Relaxed structures: Mn2Fe5Pd3

In Mn2Fe5Pd3, every Mn atom was replaced by Cr, Co or Pt. Each began in the structure of Mn2Fe5Pd3, and the atoms and the lattice relaxed within its symmetry.

Mn2Fe5Pd3 (P2/m), spin-polarized, relaxed in r2SCAN (VASP) (doubtful):
{"group": "P2/m", "cell": {"a": 4.626, "b": 2.703, "c": 11.004, "beta": 97.95}, "sites": [["Fe", "1d", 0.5, 0, 0], ["Fe", "2m", 0.095, 0, 0.8038], ["Fe", "2m", 0.297, 0, 0.4073], ["Mn", "2n", 0.1941, 0.5, 0.6006], ["Pd", "1b", 0, 0.5, 0], ["Pd", "2n", 0.4065, 0.5, 0.2067]]}

Mn2Fe5Pd3 (P2/m), spin-polarized, relaxed in TM (VASP) (doubtful):
{"group": "P2/m", "cell": {"a": 4.536, "b": 2.597, "c": 10.729, "beta": 98.87}, "sites": [["Fe", "1d", 0.5, 0, 0], ["Fe", "2m", 0.0855, 0, 0.7907], ["Fe", "2m", 0.2998, 0, 0.4072], ["Mn", "2n", 0.1912, 0.5, 0.5935], ["Pd", "1b", 0, 0.5, 0], ["Pd", "2n", 0.416, 0.5, 0.2068]]}

Mn2Fe5Pd3 (P2/m), spin-polarized, relaxed in HSE06 (our DFT code) (doubtful):
{"group": "P2/m", "cell": {"a": 4.614, "b": 2.791, "c": 11.26, "beta": 96.13}, "sites": [["Fe", "1d", 0.5, 0, 0], ["Fe", "2m", 0.0842, 0, 0.8042], ["Fe", "2m", 0.307, 0, 0.4083], ["Mn", "2n", 0.1924, 0.5, 0.5992], ["Pd", "1b", 0, 0.5, 0], ["Pd", "2n", 0.4136, 0.5, 0.2069]]}

Cr2Fe5Pd3 (P2/m), spin-polarized, relaxed in r2SCAN (VASP) (doubtful):
{"group": "P2/m", "cell": {"a": 4.654, "b": 2.666, "c": 10.991, "beta": 99.37}, "sites": [["Cr", "2n", 0.1862, 0.5, 0.5966], ["Fe", "1d", 0.5, 0, 0], ["Fe", "2m", 0.0879, 0, 0.8023], ["Fe", "2m", 0.303, 0, 0.4059], ["Pd", "1b", 0, 0.5, 0], ["Pd", "2n", 0.4169, 0.5, 0.2075]]}

Co2Fe5Pd3 (P2/m), spin-polarized, relaxed in r2SCAN (VASP) (doubtful: this method may have relaxed the cell to another structure than the given one):
{"group": "P2/m", "cell": {"a": 4.35, "b": 2.796, "c": 10.647, "beta": 92.69}, "sites": [["Co", "2n", 0.2326, 0.5, 0.3994], ["Fe", "1d", 0.5, 0, 0], ["Fe", "2m", 0.1869, 0, 0.2019], ["Fe", "2m", 0.2614, 0, 0.5839], ["Pd", "1b", 0, 0.5, 0], ["Pd", "2n", 0.3145, 0.5, 0.7848]]}

Co2Fe5Pd3 (P2/m), spin-polarized, relaxed in HSE06 (our DFT code) (doubtful: this method may have relaxed the cell to another structure than the given one):
{"group": "P2/m", "cell": {"a": 4.354, "b": 2.858, "c": 10.769, "beta": 93.57}, "sites": [["Co", "2n", 0.2318, 0.5, 0.3992], ["Fe", "1d", 0.5, 0, 0], ["Fe", "2m", 0.1886, 0, 0.2002], ["Fe", "2m", 0.2639, 0, 0.5851], ["Pd", "1b", 0, 0.5, 0], ["Pd", "2n", 0.3079, 0.5, 0.7827]]}

Pt2Fe5Pd3 (P2/m), spin-polarized, unstable to distortion according to a learned potential, relaxed in r2SCAN (VASP):
{"group": "P2/m", "cell": {"a": 4.611, "b": 2.722, "c": 11.052, "beta": 96.16}, "sites": [["Fe", "1d", 0.5, 0, 0], ["Fe", "2m", 0.0975, 0, 0.8], ["Fe", "2m", 0.3065, 0, 0.4022], ["Pd", "1b", 0, 0.5, 0], ["Pd", "2n", 0.4001, 0.5, 0.1984], ["Pt", "2n", 0.196, 0.5, 0.6029]]}

Pt2Fe5Pd3 (P2/m), spin-polarized, unstable to distortion according to a learned potential, relaxed in TM (VASP):
{"group": "P2/m", "cell": {"a": 4.592, "b": 2.681, "c": 10.981, "beta": 97.1}, "sites": [["Fe", "1d", 0.5, 0, 0], ["Fe", "2m", 0.1006, 0, 0.8002], ["Fe", "2m", 0.3028, 0, 0.4012], ["Pd", "1b", 0, 0.5, 0], ["Pd", "2n", 0.3984, 0.5, 0.1988], ["Pt", "2n", 0.1986, 0.5, 0.6019]]}

Pt2Fe5Pd3 (P2/m), spin-polarized, unstable to distortion according to a learned potential, relaxed in HSE06 (our DFT code) (doubtful: this method may have relaxed the cell to another structure than the given one):
{"group": "P2/m", "cell": {"a": 4.541, "b": 2.851, "c": 11.03, "beta": 90.41}, "sites": [["Fe", "1d", 0.5, 0, 0], ["Fe", "2m", 0.1241, 0, 0.8066], ["Fe", "2m", 0.3344, 0, 0.4138], ["Pd", "1b", 0, 0.5, 0], ["Pd", "2n", 0.3736, 0.5, 0.2073], ["Pt", "2n", 0.1664, 0.5, 0.6096]]}

Pt2Fe5Pd3 (P2/m), held on the lattice of Mn2Fe5Pd3, spin-polarized, relaxed in PBEsol (our DFT code):
{"group": "P2/m", "cell": {"a": 4.486, "b": 2.584, "c": 10.616, "beta": 98.22}, "sites": [["Fe", "1d", 0.5, 0, 0], ["Fe", "2m", 0.1015, 0, 0.8012], ["Fe", "2m", 0.3003, 0, 0.3996], ["Pd", "1b", 0, 0.5, 0], ["Pd", "2n", 0.3973, 0.5, 0.1984], ["Pt", "2n", 0.201, 0.5, 0.6017]]}

Pt2Fe5Pd3 (P2/m), held on the lattice of Mn2Fe5Pd3, spin-polarized, relaxed in r2SCAN (VASP):
{"group": "P2/m", "cell": {"a": 4.624, "b": 2.702, "c": 11.009, "beta": 97.93}, "sites": [["Fe", "1d", 0.5, 0, 0], ["Fe", "2m", 0.0989, 0, 0.7999], ["Fe", "2m", 0.304, 0, 0.4013], ["Pd", "1b", 0, 0.5, 0], ["Pd", "2n", 0.3988, 0.5, 0.1982], ["Pt", "2n", 0.1983, 0.5, 0.6025]]}
